YRu2GeC (Cmcm)

The starting structure is a calculated one, made by putting other elements into a structure from the Materials Project or the Crystallography Open Database and relaxing it with the learned potential PET-OMat.

The geometry is from r2SCAN (our DFT code, 500 eV cutoff) under symmetry constraints. Values from PBEsol (our DFT code), the machine-learned potential MACE-MPA-0 and the hybrid HSE06 (our DFT code) follow a separate relaxation.

Computing times, on virtual CPUs of a shared AMD EPYC server
Method | k-points | One run
r2SCAN (our DFT code) | 9×9×5 | 76 s on 1 CPU
r2SCAN (VASP) | 9×9×5 | not given
PBEsol (our DFT code) | 9×9×5 | 61 s on 1 CPU
r2SCAN (our DFT code, second run) | 9×9×5 | 51 s on 1 CPU
HSE06 (our DFT code) | 9×9×5 | 47 s on 12 CPUs
MACE-MPA-0 | n/a | under 1 s on 1 CPU
One run is the wall time to compute the 10-atom cell from scratch, at fixed geometry with those k-points, plus any analysis of its bands, orbitals and charges, which differs between methods.

The formation energy's elemental references include diamond-cubic C. HSE06 tends to make a metal's bands too wide and its moments too large, so a GGA is often nearer to measurement. The density of states is a broadened average over interpolated bands, and can be 20% or more from the value at the Fermi level itself.

data_YRu2GeC
_symmetry_space_group_name_H-M 'Cmcm'
_symmetry_Int_Tables_number 63
_cell_length_a 3.866
_cell_length_b 11.086
_cell_length_c 7.256
_cell_angle_alpha 90
_cell_angle_beta 90
_cell_angle_gamma 90
loop_
_atom_site_label
_atom_site_fract_x
_atom_site_fract_y
_atom_site_fract_z
C1 0 0 0
Ge1 0 0.2669 0.25
Y1 0 0.5458 0.25
Ru1 0 0.1618 0.5568

Method | Formation energy (eV/atom) | Bulk modulus (GPa) | Density of states within 0.4 eV of E_F (states/eV per atom) | Shear modulus (GPa)
r2SCAN | −0.590 | n/a | 0.56 | n/a
PBEsol | −0.510 | 187 | 0.60 | 72
MACE-MPA-0 | −0.510 | 165 | n/a | 56
HSE06 | −0.620 | 184 | 0.41 | 76

At 0 K, PBEsol finds no imaginary vibration at the zone centre.